Crystal record: Fe5Sn7 (I4mm)

The starting structure is a calculated one from the Alexandria database (agm002150889).

Method
r2SCAN: meta-GGA DFT (VASP), gave the structure
PBEsol: plane-wave DFT (GPAW), relaxed for itself
MACE-MPA-0: machine-learned potential, relaxed for itself

Computing times, on virtual CPUs of a shared Intel Xeon server
Method | k-points | One run
r2SCAN (VASP) | 6×6×6 | not given
r2SCAN (GPAW) | 6×6×6 | 9.2 min on 8 CPUs
PBEsol (GPAW) | 6×6×6 | 4 min on 8 CPUs
MS-PBEl (VASP) | 6×6×6 | not given
MACE-MPA-0 | n/a | under 1 s on 1 CPU
PBEsol+DMFT (w2dynamics) | 6×6×6 | not given
One run is the wall time to compute the 12-atom cell from scratch, at fixed geometry with those k-points, plus any analysis of its bands, orbitals and charges, which differs between methods. DMFT's k-points and times are for primitive cells, which can have fewer atoms, and one run covers its bands and all the iterations of its loop.

r2SCAN tends to overstate a metal's moments. Bulk Fe5Sn7 was computed with parallel spins. At its relaxed geometry under PBEsol, one antiparallel start ends about 100 meV per magnetic atom higher, and no other order was tried. That test may not hold for r2SCAN, which finds much larger moments.

Structure
The crystal is tetragonal (I4mm). Its primitive cell in POSCAR format:
Fe5Sn7
1.0
-4.2545 4.2545 3.2726
4.2545 -4.2545 3.2726
4.2545 4.2545 -3.2726
Fe Sn
5 7
Direct
0.9654 0.9654 0
0.9054 0.6977 0.2077
0.6977 0.9054 0.2077
0.49 0.6977 0.7923
0.6977 0.49 0.7923
0.3727 0.3727 0
0.9202 0.4202 0.5
0.4202 0.9202 0.5
0.2433 0.2433 0.4385
0.8049 0.2433 0
0.8049 0.8049 0.5615
0.2433 0.8049 0

Stability
At 0 K, MACE-MPA-0 finds no imaginary vibration at the zone centre. In r2SCAN it is unstable against its elements.

Properties
Formation energy (eV/atom): r2SCAN gives 0.148, PBEsol gives −0.022, MACE-MPA-0 gives 0.036
Spin moment per atom (μB): r2SCAN gives 1.03, PBEsol gives 0.56
Volume per atom (Å³): r2SCAN gives 19.75, PBEsol gives 18.01, MACE-MPA-0 gives 18.95
Bulk modulus (GPa): MACE-MPA-0 gives 81

It has no band gap in r2SCAN, and the states at the Fermi level are mainly Fe d and Sn p. r2SCAN-L in the program VASP has no result, as it failed a test of convergence. Dynamical mean-field theory (PBEsol+DMFT in w2dynamics; U = 6.6 eV and J = 0.82 eV on Fe d) describes the paramagnet at 600 K. Such results depend on U and J. The paramagnet is a metal whose quasiparticles are damped, so its mass enhancement is rough. It has a mass enhancement of 3.6 and unscreened d moments of up to 1.7 μB.